Crystal record: SrHfTaNbO8 (Cm)

This crystal was derived from SrHfTa2O8 (Cm; itself made from LaTaO4 by substitution) by replacing 50% of the Ta by Nb in an ordered pattern.

How was it computed?
The geometry is from PBEsol (VASP, 520 eV cutoff) under symmetry constraints. Single-point runs followed with the hybrid HSE06@PBE (GPAW). Values from the machine-learned potential SevenNet-0+D3(BJ) follow a separate relaxation.

Computing times, on virtual CPUs of a shared server
Method | k-points | One run
PBEsol (VASP) | 7×7×5 | not given
LAK (VASP) | 7×7×5 | not given
HSE06@PBE (GPAW) | 4×4×3 | 16 min on 8 CPUs
SevenNet-0+D3(BJ) | n/a | under 1 s on 1 CPU
One run is the wall time to compute the 12-atom cell from scratch, at fixed geometry with those k-points, plus any analysis of its bands, orbitals and charges, which differs between methods.

Where are the atoms?
{"space_group": "Cm (No. 8)", "abc_angstrom": [15.188, 3.876, 5.685], "angles": [90, 98.34, 90], "sites": [["O", "2a", 0.0936, 0, 0.3048], ["O", "2a", 0.901, 0, 0.6685], ["O", "2a", 0.4946, 0, 0.0444], ["O", "2a", 0.531, 0, 0.5975], ["O", "2a", 0.3328, 0, 0.4093], ["O", "2a", 0.6875, 0, 0.105], ["O", "2a", 0.3158, 0, 0.9162], ["O", "2a", 0.703, 0, 0.5635], ["Sr", "2a", 0.1519, 0, 0.8203], ["Hf", "2a", 0.7931, 0, 0.3571], ["Nb", "2a", 0.4099, 0, 0.7604], ["Ta", "2a", 0.5859, 0, 0.3197]]}

What does the calculation predict?
Property | PBEsol | HSE06@PBE | SevenNet-0+D3(BJ)
Band gap (eV) | 3.06 | 4.97 | n/a
Formation energy (eV/atom) | −3.073 | n/a | −3.006
Volume per atom (Å³) | 13.80 | n/a | 14.12
Bulk modulus (GPa) | n/a | n/a | 72

In PBEsol the gap is indirect; the valence edge is mainly O p; the conduction edge is mainly Nb d and Ta d.

What is known of its stability?
At 0 K, SevenNet-0+D3(BJ) finds no imaginary vibration in a supercell of 24 atoms.